Relaxed structures: W2MoSi6

One point defect at a time was put into W2MoSi6: Mo-on-Si antisite (next to 3 Mo, 5 Si and 2 W); Si vacancy (next to 1 Mo, 5 Si and 4 W); Si-on-W antisite. The perfect cell has 27 atoms. Its lattice was held, and the atoms relaxed.

A neutral Mo-on-Si antisite (next to 3 Mo, 5 Si and 2 W) in W2MoSi6 (Fmmm), 27-atom cell, relaxed in PBEsol (GPAW):
{"group": "Fmm2", "cell": {"a": 13.589, "b": 13.59, "c": 7.827}, "sites": [["Mo", "4a", 0, 0, 0.3346], ["Mo", "4a", 0, 0, 0.9979], ["Mo", "8c", 0, 0.1691, 0.5032], ["Si", "4a", 0, 0, 0.6661], ["Si", "8c", 0, 0.1662, 0.1638], ["Si", "8c", 0, 0.1673, 0.8345], ["Si", "8d", 0.166, 0, 0.1633], ["Si", "8d", 0.1667, 0, 0.8344], ["Si", "16e", 0.165, 0.1655, 0.3335], ["Si", "16e", 0.1671, 0.1674, 0.6669], ["W", "8d", 0.1681, 0, 0.5026], ["W", "16e", 0.1671, 0.1672, 0.9992]]}

A neutral Si vacancy (next to 1 Mo, 5 Si and 4 W) in W2MoSi6 (Fmmm), 27-atom cell, relaxed in PBEsol (GPAW):
26
Lattice="0 7.8269 0 0 -3.9135 -6.7943 -6.7948 3.9135 0" pbc="T T T"
Si -4.53 6.51 -6.792
Si -4.53 1.325 -6.704
Si -6.747 2.629 -6.75
Si -2.312 2.629 -6.75
W -0.066 0.027 -4.529
Si -6.707 1.327 -4.536
Si -2.353 1.327 -4.536
W -2.199 3.94 -4.529
Si -4.53 5.081 -4.533
Si -6.793 6.51 -4.534
Si -2.267 6.51 -4.534
W -4.53 7.735 -4.529
W -2.256 0 -2.257
Si -4.53 1.325 -2.338
Si -0.003 1.306 -2.257
Si -6.747 2.626 -2.309
Si -2.313 2.626 -2.309
W -0.009 3.913 -2.257
Si -2.262 5.22 -2.257
Si -4.53 6.509 -2.258
W -4.53 3.94 -2.202
Mo -4.53 7.856 -0.067
Si -2.262 1.305 -0.004
Mo -2.254 3.911 -0.01
Si -0.003 5.218 -0.004
Mo -0.011 7.825 -0.01

A neutral Si-on-W antisite in W2MoSi6 (Fmmm), 27-atom cell, relaxed in PBEsol (GPAW):
{"group": "Fmm2", "cell": {"a": 7.827, "b": 13.59, "c": 13.589}, "sites": [["Mo", "4a", 0, 0, 0.9988], ["Mo", "8c", 0, 0.1666, 0.4975], ["Si", "4a", 0, 0, 0.3624], ["Si", "8d", 0.1595, 0, 0.1698], ["Si", "8d", 0.1684, 0, 0.8342], ["Si", "8d", 0.1741, 0, 0.5109], ["Si", "16e", 0.1652, 0.1695, 0.3294], ["Si", "16e", 0.1658, 0.1669, 0.997], ["Si", "16e", 0.1665, 0.1665, 0.6639], ["W", "4a", 0, 0, 0.6676], ["W", "8c", 0, 0.1656, 0.8306], ["W", "8c", 0, 0.1682, 0.162]]}
